Crystal record: Rb4NiCo2O6 (P-1)

The starting structure is that of K4Ni3O6 (C2/m), with the Ni on one of its sites replaced by Co, and K replaced by Rb.

Method
VASP relaxed the atoms and the lattice in PBE+U, with PBE PAW potentials (O, Co, Ni_pv, Rb_sv), a 520 eV cutoff, Gaussian smearing of 0.05 eV, U = 3.32 eV on Co d, U = 6.2 eV on Ni d and 4×3×2 k-points along the computed cell's own vectors. r2SCAN was run once at that geometry, with no U, from the same starting spins. The spins are collinear and spin–orbit coupling is left out, so no moment has an orbital part. An atom's moment is the part within a sphere round it, so the atoms' moments needn't add up to the cell's. In a test, such moments on V to Ni lay typically 0.2 to 0.4 μB from measured ordered moments. In a test, a search of spin orders like the one below ended with antiparallel spins for three in four known antiferromagnets, and with parallel ones for seven in eight ferromagnets.

Computing times, on virtual CPUs of a shared Intel Xeon server
Method | k-points | Work | Runs | Total CPU time
PBE+U (VASP) | 4×3×2 | 1 cell of 26 atoms, relaxed | 24 | 54 h
r2SCAN (VASP) | 4×3×2 | 1 cell of 26 atoms, fixed geometry | 1 | 3.4 h
A total includes any relaxation, mostly from another method's geometry, and further runs for band edges, spin states, other properties or references, whose cells and meshes can differ.

The relaxed crystal lies within 0.1 Å of the higher symmetry C2/m. In a test of crystals so near a higher symmetry, about one in twenty had stopped over 1 meV per atom short of its minimum. The PBE+U formation energy is against the pure elements, each relaxed by the same method but with no U on Co or Ni. It includes the fitted corrections of Wang et al. (2021) that the Materials Project uses: −0.687 eV for each O, −1.638 eV for each Co and −2.541 eV for each Ni. In a test on known compounds, such values lay typically 0.05 eV per atom from measured enthalpies, and over 0.18 in one case of ten. It doesn't show whether the crystal is stable against other compounds.

Structure
The crystal is triclinic (P-1). Its 26-atom cell in JSON:
{"lattice_angstrom": [[-4.8103, 3.1985, -0.0298], [0.0976, -0.0124, -8.0767], [-4.8225, -9.614, -0.05]], "species": ["O", "O", "O", "O", "O", "O", "O", "O", "O", "O", "O", "O", "Co", "Co", "Co", "Co", "Ni", "Ni", "Rb", "Rb", "Rb", "Rb", "Rb", "Rb", "Rb", "Rb"], "fractional": [[0.1799, 0.1677, 0.9306], [0.4874, 0.1676, 0.6259], [0.3201, 0.8323, 0.5694], [0.0126, 0.8324, 0.8741], [0.096, 0.5003, 0.9045], [0.404, 0.4997, 0.5955], [0.6799, 0.1677, 0.4306], [0.9874, 0.1676, 0.1259], [0.8201, 0.8323, 0.0694], [0.5126, 0.8324, 0.3741], [0.596, 0.5003, 0.4045], [0.904, 0.4997, 0.0955], [0.5433, 0.3304, 0.5146], [0.9567, 0.6696, 0.9854], [0.0433, 0.3304, 0.0146], [0.4567, 0.6696, 0.4854], [0.0, 0.0, 0.0], [0.5, 0.0, 0.5], [0.9888, 0.6246, 0.6631], [0.5112, 0.3754, 0.8369], [0.0149, 0.1023, 0.6718], [0.4851, 0.8977, 0.8282], [0.4888, 0.6246, 0.1631], [0.0112, 0.3754, 0.3369], [0.5149, 0.1023, 0.1718], [0.9851, 0.8977, 0.3282]]}

Spin moments in μB, in the same order of atoms:
PBE+U: −0.04 0.04 0.04 −0.04 −0.03 0.03 0.04 −0.04 −0.04 0.04 0.03 −0.03 1.83 −1.83 −1.83 1.83 −0.02 0.02 0.00 0.00 0.00 0.00 0.00 0.00 0.00 0.00
r2SCAN: −0.08 0.08 0.09 −0.08 −0.06 0.06 0.09 −0.08 −0.08 0.08 0.06 −0.06 1.69 −1.69 −1.69 1.69 −0.10 0.10 0.00 0.00 0.00 0.00 0.00 0.00 0.00 0.00

Results
Net spin moment of the 26-atom cell: PBE+U gives 0.00 μB, r2SCAN gives 0.00 μB
Formation energy: PBE+U gives −1.453 eV/atom
Volume: PBE+U gives 19.16 Å³ per atom

In PBE+U the state given has antiparallel spins that cancel, and a gap at the computed k-points. Its spins started with sizes of 4 μB on Co. The cell was doubled to hold this order. The crystal was first relaxed from a start with parallel spins, and two other patterns of signs were then tried at that geometry. The lower lay 194 meV per atom of Co below the first state, so it was relaxed in its turn and is the one given. The first had parallel spins, with a net moment of 8.00 μB for this cell. An order that wasn't tried may lie lower. The relaxation kept the symmetry of the atoms and their starting spins. Any distortions of under 0.02 Å were then averaged out. The crystal started in the space group C2/m and ended in P-1. That change may belong to this one state at 0 K, and need not be seen in a sample.